Lu3VO7 (C2221)

The starting structure is that of Ho3TaO7 (C2221), with Ta replaced by V, and Ho replaced by Lu. With the Lu_3 pseudopotential, Lu's bonds to O and F come out up to about 1% shorter than in all-electron runs with the same functional, and volumes up to 4% smaller.

Method
VASP relaxed the atoms and the lattice in PBE+U, with PBE PAW potentials (O, V_pv, Lu_3), a 520 eV cutoff, Gaussian smearing of 0.05 eV, U = 3.25 eV on V d and 4×4×3 k-points along the computed cell's own vectors. r2SCAN was run once at that geometry, with no U, from the same starting spins. The spins are collinear and spin–orbit coupling is left out, so no moment has an orbital part. An atom's moment is the part within a sphere round it, so the atoms' moments needn't add up to the cell's.

Computing times, on virtual CPUs of a shared Intel Xeon server
Method | k-points | Work | Runs | Total CPU time
PBE+U (VASP) | 4×4×3 | 1 cell of 22 atoms, relaxed | 3 | 52 min
r2SCAN (VASP) | 4×4×3 | 1 cell of 22 atoms, fixed geometry | 1 | 47 min
A total includes any relaxation, mostly from another method's geometry, and further runs for band edges, spin states, other properties or references, whose cells and meshes can differ.

The PBE+U formation energy is against the pure elements, each relaxed by the same method but with no U on V. It includes the fitted corrections of Wang et al. (2021) that the Materials Project uses: −0.687 eV for each O and −1.700 eV for each V. In a test on known compounds, such values lay typically 0.05 eV per atom from measured enthalpies, and over 0.18 in one case of ten. It doesn't show whether the crystal is stable against other compounds.

Structure
The crystal is orthorhombic, C2221 (No. 20), with a = 7.385 Å, b = 10.156 Å, c = 7.166 Å. These and the sites are of the conventional cell, and the computed one has 22 atoms.

Element | Site | Position | Spin moment in PBE+U (μB) | Spin moment in r2SCAN (μB)
O | 4b | 0, 0.0645, 3/4 | 0.00 | 0.00
O | 4b | 0, 0.6413, 1/4 | 0.00 | 0.00
O | 4b | 0, 0.3712, 1/4 | 0.00 | 0.00
O | 8c | 0.2018, 0.1242, 0.0225 | 0.00 | 0.00
O | 8c | 0.1690, 0.1276, 0.4513 | 0.00 | 0.00
V | 4a | 0.9930, 0, 0 | 0.00 | 0.00
Lu | 4a | 0.4495, 0, 0 | 0.00 | 0.00
Lu | 8c | 0.2692, 0.2710, 0.2387 | 0.00 | 0.00

Results
Net spin moment of the 22-atom cell: PBE+U gives 0.00 μB, r2SCAN gives 0.01 μB
Formation energy: PBE+U gives −3.580 eV/atom
Volume: PBE+U gives 12.21 Å³ per atom

In PBE+U the state given has no atom with a moment of 0.1 μB or more, and a gap at the computed k-points. Its spins started with sizes of 3 μB on V. The crystal was first relaxed from a start with parallel spins, and one other pattern of signs was then tried at that geometry. That ended with much the same moments as the first. An order that wasn't tried may lie lower. The relaxation kept the symmetry of the atoms and their starting spins. Any distortions of under 0.02 Å were then averaged out.